Relaxed structures: WAlS4

In WAlS4, a fraction x of the Al atoms was replaced by Ga. Every composition used one cell of 12 atoms with 2 of these sites, and the atoms and the lattice relaxed.

WAlS4 (C2/m), relaxed in optB88-vdW (VASP):
{"group": "C2/m", "cell": {"a": 10.896, "b": 6.806, "c": 6.094, "beta": 96.46}, "sites": [["Al", "4i", 0.219, 0, 0.5573], ["S", "4i", 0.1135, 0, 0.8684], ["S", "4i", 0.1437, 0.5, 0.8629], ["S", "8j", 0.1253, 0.262, 0.3507], ["W", "4g", 0, 0.2941, 0]]}

WAlS4 (C2/m), relaxed in vdW-DF3-opt2 (Quantum ESPRESSO):
{"group": "C2/m", "cell": {"a": 10.717, "b": 6.786, "c": 6.027, "beta": 95.68}, "sites": [["Al", "4i", 0.222, 0, 0.5501], ["S", "4i", 0.1173, 0, 0.8722], ["S", "4i", 0.1474, 0.5, 0.8617], ["S", "8j", 0.1218, 0.262, 0.3534], ["W", "4g", 0, 0.2941, 0]]}

WAlS4 (C2/m), relaxed in r2SCAN+SOC (our DFT code):
{"group": "C2/m", "cell": {"a": 11.125, "b": 6.769, "c": 6.108, "beta": 97.34}, "sites": [["Al", "4i", 0.2156, 0, 0.5639], ["S", "4i", 0.1043, 0, 0.8583], ["S", "4i", 0.1361, 0.5, 0.8626], ["S", "8j", 0.1322, 0.2612, 0.3426], ["W", "4g", 0, 0.2927, 0]]}

WAlS4 (C2/m), relaxed in HSE12s (our DFT code):
{"group": "C2/m", "cell": {"a": 11.144, "b": 6.732, "c": 6.089, "beta": 97.66}, "sites": [["Al", "4i", 0.2142, 0, 0.5663], ["S", "4i", 0.1009, 0, 0.856], ["S", "4i", 0.1342, 0.5, 0.8628], ["S", "8j", 0.1343, 0.2612, 0.3404], ["W", "4g", 0, 0.2932, 0]]}

WAlS4 (C2/m), relaxed in rev-vdW-DF2 (CP2K):
{"group": "C2/m", "cell": {"a": 10.795, "b": 6.788, "c": 6.066, "beta": 96.15}, "sites": [["Al", "4i", 0.2206, 0, 0.5539], ["S", "4i", 0.1157, 0, 0.8715], ["S", "4i", 0.1456, 0.5, 0.8631], ["S", "8j", 0.1225, 0.2624, 0.3533], ["W", "4g", 0, 0.2938, 0]]}

W2AlGaS8 (Cm), relaxed in PBEsol (our DFT code):
{"group": "Cm", "cell": {"a": 10.646, "b": 6.759, "c": 6.035, "beta": 96.24}, "sites": [["Al", "2a", 0.2797, 0.5, 0.4469], ["Ga", "2a", 0.2159, 0, 0.5555], ["S", "2a", 0.119, 0, 0.8837], ["S", "2a", 0.1483, 0.5, 0.8636], ["S", "2a", 0.3512, 0, 0.1319], ["S", "2a", 0.3842, 0.5, 0.126], ["S", "4b", 0.1206, 0.2672, 0.3532], ["S", "4b", 0.3808, 0.2388, 0.6458], ["W", "4b", 0.4994, 0.2051, 0.9972]]}

W2AlGaS8 (Cm), relaxed in optB88-vdW (VASP):
{"group": "Cm", "cell": {"a": 10.957, "b": 6.829, "c": 6.13, "beta": 96.93}, "sites": [["Al", "2a", 0.283, 0.5, 0.438], ["Ga", "2a", 0.2125, 0, 0.5601], ["S", "2a", 0.1143, 0, 0.8782], ["S", "2a", 0.1424, 0.5, 0.864], ["S", "2a", 0.3566, 0, 0.1339], ["S", "2a", 0.39, 0.5, 0.1336], ["S", "4b", 0.1248, 0.2686, 0.3505], ["S", "4b", 0.3771, 0.2399, 0.649], ["W", "4b", 0.4986, 0.2052, 0.9966]]}

W2AlGaS8 (Cm), relaxed in vdW-DF3-opt2 (Quantum ESPRESSO):
{"group": "Cm", "cell": {"a": 10.787, "b": 6.797, "c": 6.078, "beta": 96.46}, "sites": [["Al", "2a", 0.2813, 0.5, 0.4431], ["Ga", "2a", 0.2142, 0, 0.5573], ["S", "2a", 0.1174, 0, 0.8819], ["S", "2a", 0.1459, 0.5, 0.8627], ["S", "2a", 0.3533, 0, 0.1338], ["S", "2a", 0.3864, 0.5, 0.1291], ["S", "4b", 0.1218, 0.2683, 0.3529], ["S", "4b", 0.3799, 0.2392, 0.6463], ["W", "4b", 0.499, 0.2051, 0.9968]]}

W2AlGaS8 (Cm), relaxed in r2SCAN+SOC (our DFT code):
{"group": "Cm", "cell": {"a": 11.154, "b": 6.79, "c": 6.125, "beta": 97.57}, "sites": [["Al", "2a", 0.2853, 0.5, 0.4333], ["Ga", "2a", 0.2108, 0, 0.5647], ["S", "2a", 0.1055, 0, 0.8659], ["S", "2a", 0.1358, 0.5, 0.8642], ["S", "2a", 0.3636, 0, 0.1355], ["S", "2a", 0.3981, 0.5, 0.1434], ["S", "4b", 0.1316, 0.2661, 0.3426], ["S", "4b", 0.3702, 0.2403, 0.6568], ["W", "4b", 0.4987, 0.2066, 0.9971]]}

W2AlGaS8 (Cm), relaxed in HSE12s (our DFT code):
{"group": "Cm", "cell": {"a": 11.181, "b": 6.756, "c": 6.111, "beta": 97.92}, "sites": [["Al", "2a", 0.2867, 0.5, 0.4307], ["Ga", "2a", 0.2089, 0, 0.5664], ["S", "2a", 0.1022, 0, 0.8639], ["S", "2a", 0.1337, 0.5, 0.8653], ["S", "2a", 0.366, 0, 0.1362], ["S", "2a", 0.4016, 0.5, 0.146], ["S", "4b", 0.1342, 0.2659, 0.3396], ["S", "4b", 0.3678, 0.2404, 0.6593], ["W", "4b", 0.4984, 0.2062, 0.9968]]}

W2AlGaS8 (Cm), relaxed in HSE06 (our DFT code):
{"group": "Cm", "cell": {"a": 11.192, "b": 6.767, "c": 6.126, "beta": 97.9}, "sites": [["Al", "2a", 0.2866, 0.5, 0.4306], ["Ga", "2a", 0.2089, 0, 0.5664], ["S", "2a", 0.1027, 0, 0.8648], ["S", "2a", 0.1344, 0.5, 0.866], ["S", "2a", 0.3652, 0, 0.1354], ["S", "2a", 0.4013, 0.5, 0.1455], ["S", "4b", 0.1336, 0.2662, 0.34], ["S", "4b", 0.3684, 0.2403, 0.659], ["W", "4b", 0.4984, 0.2063, 0.9967]]}

W2AlGaS8 (Cm), relaxed in rev-vdW-DF2 (CP2K):
{"group": "Cm", "cell": {"a": 10.867, "b": 6.811, "c": 6.108, "beta": 96.75}, "sites": [["Al", "2a", 0.2823, 0.5, 0.4409], ["Ga", "2a", 0.2127, 0, 0.559], ["S", "2a", 0.1161, 0, 0.8823], ["S", "2a", 0.1441, 0.5, 0.8638], ["S", "2a", 0.3551, 0, 0.1335], ["S", "2a", 0.3877, 0.5, 0.1298], ["S", "4b", 0.1222, 0.2694, 0.3525], ["S", "4b", 0.3799, 0.2391, 0.6461], ["W", "4b", 0.4989, 0.2054, 0.9967]]}

WGaS4 (C2/m), relaxed in PBEsol (our DFT code):
{"group": "C2/m", "cell": {"a": 10.706, "b": 6.764, "c": 6.077, "beta": 96.97}, "sites": [["Ga", "4i", 0.2137, 0, 0.5602], ["S", "4i", 0.1159, 0, 0.8822], ["S", "4i", 0.1476, 0.5, 0.8683], ["S", "8j", 0.119, 0.2667, 0.3542], ["W", "4g", 0, 0.2955, 0]]}

WGaS4 (C2/m), relaxed in vdW-DF3-opt2 (Quantum ESPRESSO):
{"group": "C2/m", "cell": {"a": 10.839, "b": 6.811, "c": 6.109, "beta": 96.98}, "sites": [["Ga", "4i", 0.213, 0, 0.561], ["S", "4i", 0.1144, 0, 0.8803], ["S", "4i", 0.1458, 0.5, 0.8665], ["S", "8j", 0.1193, 0.2672, 0.3542], ["W", "4g", 0, 0.2956, 0]]}

WGaS4 (C2/m), relaxed in HSE12s (our DFT code):
{"group": "C2/m", "cell": {"a": 11.213, "b": 6.778, "c": 6.132, "beta": 98.12}, "sites": [["Ga", "4i", 0.2098, 0, 0.5705], ["S", "4i", 0.0993, 0, 0.8613], ["S", "4i", 0.1339, 0.5, 0.8666], ["S", "8j", 0.1316, 0.2642, 0.3405], ["W", "4g", 0, 0.2944, 0]]}

WGaS4 (C2/m), relaxed in HSE06 (our DFT code):
{"group": "C2/m", "cell": {"a": 11.228, "b": 6.788, "c": 6.148, "beta": 98.13}, "sites": [["Ga", "4i", 0.2098, 0, 0.5707], ["S", "4i", 0.0996, 0, 0.8618], ["S", "4i", 0.1346, 0.5, 0.8675], ["S", "8j", 0.1311, 0.2644, 0.3409], ["W", "4g", 0, 0.2942, 0]]}
